Computed properties of Bi2NI (P3m1)

The starting structure is that of BiSe (P-3m1), with Se replaced by equal parts of N and I in one ordered arrangement.

How was it computed?
The geometry is from PBE+D3(BJ) (VASP, 520 eV cutoff) under symmetry constraints.

Computing times, on virtual CPUs of a shared server
Method | k-points | One run
PBE+D3(BJ) (VASP) | 10×10×1 | 2.9 min on 2 CPUs
r2SCAN+D3(BJ) (VASP) | 10×10×1 | 7 min on 16 CPUs
One run is the wall time to compute the 12-atom cell from scratch, at fixed geometry with those k-points, plus any analysis of its bands, orbitals and charges, which differs between methods.

A machine-learned potential finds that this structure, once disturbed, distorts and gains at least 52 meV per atom. The density of states is a broadened average over interpolated bands, and can be 20% or more from the value at the Fermi level itself. The formation energy's elemental references include the I2 molecule.

Where are the atoms?
data_Bi2NI
_symmetry_space_group_name_H-M 'P3m1'
_symmetry_Int_Tables_number 156
_cell_length_a 3.73
_cell_length_b 3.73
_cell_length_c 25.02
_cell_angle_alpha 90
_cell_angle_beta 90
_cell_angle_gamma 120
loop_
_atom_site_label
_atom_site_fract_x
_atom_site_fract_y
_atom_site_fract_z
N1 0 0 0.367
N2 0.3333 0.6667 0.7908
N3 0.6667 0.3333 0.9129
I1 0 0 0.6463
I2 0.6667 0.3333 0.2218
I3 0.3333 0.6667 0.016
Bi1 0.6667 0.3333 0.444
Bi2 0.3333 0.6667 0.5381
Bi3 0.6667 0.3333 0.752
Bi4 0.3333 0.6667 0.3239
Bi5 0 0 0.8775
Bi6 0 0 0.1098

What does the calculation predict?
Property | PBE+D3(BJ)
Formation energy (eV/atom) | 0.245
Volume per atom (Å³) | 25.12
Density of states within 0.4 eV of E_F (states/eV per atom) | 0.41

It has no band gap in PBE+D3(BJ), and the states at the Fermi level are mainly Bi p and N p. Local-orbital vdW-DF-cx in the program SIESTA disagrees on the formation energy, giving 0.040 eV/atom.

What is known of its stability?
In PBE+D3(BJ) it is unstable against its elements.